Relaxed structures: SnSi7

Biaxial strain was applied to SnSi7 in the (001) plane. Positive strain is tensile. The atoms and the rest of the lattice relaxed, so that the only stress is the imposed one.

SnSi7 (P-43m), relaxed in PBE (GPAW):
{"group": "P-43m", "cell": {"a": 5.616}, "sites": [["Si", "3d", 0, 0, 0.5], ["Si", "4e", 0.2382, 0.2382, 0.7618], ["Sn", "1b", 0.5, 0.5, 0.5]]}

SnSi7 (P-43m), relaxed in AM05 (VASP):
{"group": "P-43m", "cell": {"a": 5.576}, "sites": [["Si", "3d", 0, 0, 0.5], ["Si", "4e", 0.2377, 0.2377, 0.7623], ["Sn", "1b", 0.5, 0.5, 0.5]]}

SnSi7 (P-43m), -1% biaxial strain in the (001) plane, relaxed in PBE (GPAW):
{"group": "P-42m", "cell": {"a": 5.56, "c": 5.659}, "sites": [["Si", "1b", 0.5, 0.5, 0.5], ["Si", "2e", 0, 0.5, 0], ["Si", "4n", 0.2619, 0.2619, 0.7618], ["Sn", "1c", 0, 0, 0.5]]}

SnSi7 (P-43m), -1% biaxial strain in the (001) plane, relaxed in AM05 (VASP):
{"group": "P-42m", "cell": {"a": 5.52, "c": 5.621}, "sites": [["Si", "1b", 0.5, 0.5, 0.5], ["Si", "2e", 0, 0.5, 0], ["Si", "4n", 0.2625, 0.2625, 0.7623], ["Sn", "1c", 0, 0, 0.5]]}

SnSi7 (P-43m), -1% biaxial strain in the (001) plane, relaxed in LDA (SIESTA):
{"group": "P-42m", "cell": {"a": 5.495, "c": 5.596}, "sites": [["Si", "1b", 0.5, 0.5, 0.5], ["Si", "2e", 0, 0.5, 0], ["Si", "4n", 0.262, 0.262, 0.7619], ["Sn", "1c", 0, 0, 0.5]]}

SnSi7 (P-43m), -0.5% biaxial strain in the (001) plane, relaxed in PBE (GPAW):
{"group": "P-42m", "cell": {"a": 5.588, "c": 5.638}, "sites": [["Si", "1b", 0.5, 0.5, 0.5], ["Si", "2e", 0, 0.5, 0], ["Si", "4n", 0.2619, 0.2619, 0.7618], ["Sn", "1c", 0, 0, 0.5]]}

SnSi7 (P-43m), -0.5% biaxial strain in the (001) plane, relaxed in AM05 (VASP):
{"group": "P-42m", "cell": {"a": 5.548, "c": 5.599}, "sites": [["Si", "1b", 0.5, 0.5, 0.5], ["Si", "2e", 0, 0.5, 0], ["Si", "4n", 0.2623, 0.2623, 0.7623], ["Sn", "1c", 0, 0, 0.5]]}

SnSi7 (P-43m), -0.5% biaxial strain in the (001) plane, relaxed in LDA (SIESTA):
{"group": "P-42m", "cell": {"a": 5.523, "c": 5.573}, "sites": [["Si", "1b", 0.5, 0.5, 0.5], ["Si", "2e", 0, 0.5, 0], ["Si", "4n", 0.2619, 0.2619, 0.7618], ["Sn", "1c", 0, 0, 0.5]]}

SnSi7 (P-43m), +0.5% biaxial strain in the (001) plane, relaxed in PBE (GPAW):
{"group": "P-42m", "cell": {"a": 5.644, "c": 5.594}, "sites": [["Si", "1b", 0.5, 0.5, 0.5], ["Si", "2e", 0, 0.5, 0], ["Si", "4n", 0.2617, 0.2617, 0.7618], ["Sn", "1c", 0, 0, 0.5]]}

SnSi7 (P-43m), +0.5% biaxial strain in the (001) plane, relaxed in AM05 (VASP):
{"group": "P-42m", "cell": {"a": 5.604, "c": 5.553}, "sites": [["Si", "1b", 0.5, 0.5, 0.5], ["Si", "2e", 0, 0.5, 0], ["Si", "4n", 0.2622, 0.2622, 0.7622], ["Sn", "1c", 0, 0, 0.5]]}

SnSi7 (P-43m), +0.5% biaxial strain in the (001) plane, relaxed in LDA (SIESTA):
{"group": "P-42m", "cell": {"a": 5.578, "c": 5.527}, "sites": [["Si", "1b", 0.5, 0.5, 0.5], ["Si", "2e", 0, 0.5, 0], ["Si", "4n", 0.2618, 0.2618, 0.7618], ["Sn", "1c", 0, 0, 0.5]]}

SnSi7 (P-43m), +1% biaxial strain in the (001) plane, relaxed in PBE (GPAW):
{"group": "P-42m", "cell": {"a": 5.672, "c": 5.573}, "sites": [["Si", "1b", 0.5, 0.5, 0.5], ["Si", "2e", 0, 0.5, 0], ["Si", "4n", 0.2617, 0.2617, 0.7618], ["Sn", "1c", 0, 0, 0.5]]}

SnSi7 (P-43m), +1% biaxial strain in the (001) plane, relaxed in AM05 (VASP):
{"group": "P-42m", "cell": {"a": 5.632, "c": 5.53}, "sites": [["Si", "1b", 0.5, 0.5, 0.5], ["Si", "2e", 0, 0.5, 0], ["Si", "4n", 0.2621, 0.2621, 0.7622], ["Sn", "1c", 0, 0, 0.5]]}

SnSi7 (P-43m), +1% biaxial strain in the (001) plane, relaxed in r2SCAN (VASP):
{"group": "P-42m", "cell": {"a": 5.634, "c": 5.536}, "sites": [["Si", "1b", 0.5, 0.5, 0.5], ["Si", "2e", 0, 0.5, 0], ["Si", "4n", 0.2616, 0.2616, 0.7616], ["Sn", "1c", 0, 0, 0.5]]}

SnSi7 (P-43m), +1% biaxial strain in the (001) plane, relaxed in LDA (SIESTA):
{"group": "P-42m", "cell": {"a": 5.606, "c": 5.503}, "sites": [["Si", "1b", 0.5, 0.5, 0.5], ["Si", "2e", 0, 0.5, 0], ["Si", "4n", 0.2617, 0.2617, 0.7618], ["Sn", "1c", 0, 0, 0.5]]}

SnSi7 (P-43m), +1% biaxial strain in the (001) plane, other dimensions held, relaxed in PBE (GPAW):
{"group": "P-42m", "cell": {"a": 5.672, "c": 5.616}, "sites": [["Si", "1b", 0.5, 0.5, 0.5], ["Si", "2e", 0, 0.5, 0], ["Si", "4n", 0.2616, 0.2616, 0.7617], ["Sn", "1c", 0, 0, 0.5]]}

SnSi7 (P-43m), +1% biaxial strain in the (001) plane, other dimensions held, relaxed in AM05 (VASP):
{"group": "P-42m", "cell": {"a": 5.632, "c": 5.576}, "sites": [["Si", "1b", 0.5, 0.5, 0.5], ["Si", "2e", 0, 0.5, 0], ["Si", "4n", 0.262, 0.262, 0.7621], ["Sn", "1c", 0, 0, 0.5]]}

SnSi7 (P-43m), +1% biaxial strain in the (001) plane, other dimensions held, relaxed in LDA (SIESTA):
{"group": "P-42m", "cell": {"a": 5.606, "c": 5.55}, "sites": [["Si", "1b", 0.5, 0.5, 0.5], ["Si", "2e", 0, 0.5, 0], ["Si", "4n", 0.2616, 0.2616, 0.7617], ["Sn", "1c", 0, 0, 0.5]]}
